Relaxed structures: CaAgF4

One point defect at a time was put into CaAgF4: F vacancy; Ag vacancy; F interstitial. The perfect cell has 24 atoms. Its lattice was held, and the atoms relaxed.

CaAgF4 (C2/c), relaxed in r2SCAN (VASP):
{"group": "C2/c", "cell": {"a": 8.113, "b": 9.992, "c": 5.736, "beta": 135.0}, "sites": [["Ag", "4e", 0, 0.3753, 0.75], ["Ca", "4e", 0, 0.1251, 0.25], ["F", "8f", 0.1523, 0.3239, 0.2234], ["F", "8f", 0.1789, 0.0738, 0.0815]]}

CaAgF4 (C2/c), relaxed in PBEsol (GPAW):
{"group": "C2/c", "cell": {"a": 8.056, "b": 10.093, "c": 5.696, "beta": 135.0}, "sites": [["Ag", "4e", 0, 0.3751, 0.75], ["Ca", "4e", 0, 0.1251, 0.25], ["F", "8f", 0.1546, 0.3215, 0.2245], ["F", "8f", 0.1801, 0.0714, 0.0849]]}

CaAgF4 (C2/c), relaxed in PBEsol+D3(BJ) (SIESTA):
{"group": "C2/c", "cell": {"a": 8.075, "b": 9.768, "c": 5.71, "beta": 135.0}, "sites": [["Ag", "4e", 0, 0.3753, 0.75], ["Ca", "4e", 0, 0.1251, 0.25], ["F", "8f", 0.1504, 0.3271, 0.2261], ["F", "8f", 0.1743, 0.077, 0.075]]}

A neutral Ag vacancy in CaAgF4 (C2/c), 24-atom cell, spin-polarized, relaxed in r2SCAN (VASP):
23
Lattice="-2.8682 2.8682 4.996 2.8682 -2.8682 4.996 5.7364 5.7364 0" pbc="T T T"
F 4.588 4.285 0.582
F 2.034 1.867 1.551
Ag 5.736 2.868 2.763
F 6.472 4.679 2.757
F 3.936 3.577 2.903
F 4.522 6.539 2.994
F 3.686 -1.092 4.184
F 2.051 1.092 4.184
Ca -0.03 0.24 4.712
Ag 2.813 -2.685 5.056
Ag 2.923 2.685 5.056
F 4.738 1.789 5.159
F 6.735 3.947 5.159
F -1.182 2.15 5.326
F 1.182 3.587 5.326
F 4.016 4.319 5.578
F 0.834 1.001 6.547
Ca 5.736 2.868 6.946
Ca 0 2.868 7.272
F 2.133 3.926 7.753
F 4.668 5.027 7.899
F 4.083 2.066 7.99
Ca 2.898 2.629 9.708

A neutral Ag vacancy in CaAgF4 (C2/c), 24-atom cell, spin-polarized, relaxed in PBEsol (GPAW):
23
Lattice="-2.8482 2.8482 5.0466 2.8482 -2.8482 5.0466 5.6963 5.6963 0" pbc="T T T"
F 4.546 4.289 0.618
F 2.017 1.834 1.515
Ag 5.696 2.848 2.805
F 6.424 4.661 2.805
F 3.897 3.546 2.935
F 4.432 6.5 3.079
F 2.024 1.101 4.183
Ca -0.036 0.249 4.743
Ag 2.789 -2.659 5.091
Ag 2.907 2.659 5.091
F 4.7 1.749 5.229
F 6.692 3.947 5.229
F -1.181 2.129 5.39
F 1.181 3.567 5.39
F 3.999 4.256 5.664
F 0.831 1.014 6.561
Ca 5.696 2.848 7.009
Ca 0 2.848 7.326
F 2.121 3.884 7.852
F 4.648 4.999 7.982
F 4.113 2.045 8.126
F 0.824 1.747 9.229
Ca 2.884 2.599 9.789

A neutral Ag vacancy in CaAgF4 (C2/c), 24-atom cell, spin-polarized, relaxed in PBEsol+D3(BJ) (SIESTA):
23
Lattice="-2.855 2.855 4.884 2.855 -2.855 4.884 5.71 5.71 0" pbc="T T T"
F 4.639 4.203 0.561
F 2.061 1.877 1.54
Ag 5.71 2.855 2.675
F 6.46 4.712 2.686
F 3.872 3.599 2.838
F 4.551 6.552 2.882
F 3.668 -1.057 4.131
F 2.042 1.057 4.131
Ca -0.044 0.207 4.601
Ag 2.807 -2.68 4.945
Ag 2.903 2.68 4.945
F 4.744 1.826 5.049
F 6.676 3.884 5.049
F -1.137 2.16 5.176
F 1.137 3.55 5.176
F 3.926 4.362 5.445
F 0.794 0.978 6.424
Ca 5.71 2.855 6.863
Ca 0 2.855 7.117
F 2.105 3.853 7.57
F 4.693 4.966 7.722
F 4.014 2.013 7.766
Ca 2.899 2.648 9.485

A neutral F interstitial in CaAgF4 (C2/c), 24-atom cell, spin-polarized, relaxed in r2SCAN (VASP):
25
Lattice="-2.8682 2.8682 4.996 2.8682 -2.8682 4.996 5.7364 5.7364 0" pbc="T T T"
Ag 0.115 0.115 0.461
F 1.657 1.592 1.562
F 3.901 3.783 1.94
Ca 2.854 5.877 2.654
F 6.517 4.428 2.866
F -0.771 1.139 2.98
F 4.57 1.359 3.444
F 1.422 2.929 3.843
F 3.835 4.638 4.34
F 2.214 0.581 4.402
F 2.064 6.933 4.547
Ca 0.069 -0.057 4.813
Ag 3.109 2.575 4.842
Ca 5.641 0.059 4.993
F -0.942 1.982 5.486
F 6.816 3.777 5.621
F 4.78 1.936 5.889
F 1.733 4.328 5.941
F 1.086 0.884 6.616
F 4.556 4.904 6.838
Ag 2.773 5.75 6.948
Ca 0.182 2.846 7.412
Ag 2.722 0.295 7.687
F 3.442 2.285 7.91
F 1.157 1.57 9.049

A neutral F interstitial in CaAgF4 (C2/c), 24-atom cell, spin-polarized, relaxed in PBEsol (GPAW):
25
Lattice="-2.8482 2.8482 5.0466 2.8482 -2.8482 5.0466 5.6963 5.6963 0" pbc="T T T"
Ag 0.125 0.096 0.476
F 1.612 1.552 1.542
F 3.858 3.747 1.936
Ca 2.841 5.838 2.68
F 6.469 4.384 2.924
F -0.782 1.159 3.049
F 4.517 1.353 3.491
F 1.421 2.904 3.855
F 2.173 0.565 4.424
F 3.814 4.609 4.354
F 2.046 6.913 4.569
Ca 0.064 -0.062 4.869
Ag 3.084 2.556 4.885
Ca 5.588 0.062 5.034
F -0.927 1.945 5.579
F 6.787 3.758 5.71
F 4.737 1.922 5.957
F 1.753 4.274 6.014
F 1.099 0.908 6.663
F 4.539 4.867 6.884
Ag 2.756 5.709 7.019
Ca 0.165 2.819 7.508
Ag 2.704 0.314 7.763
F 3.446 2.289 8.022
F 1.154 1.562 9.124
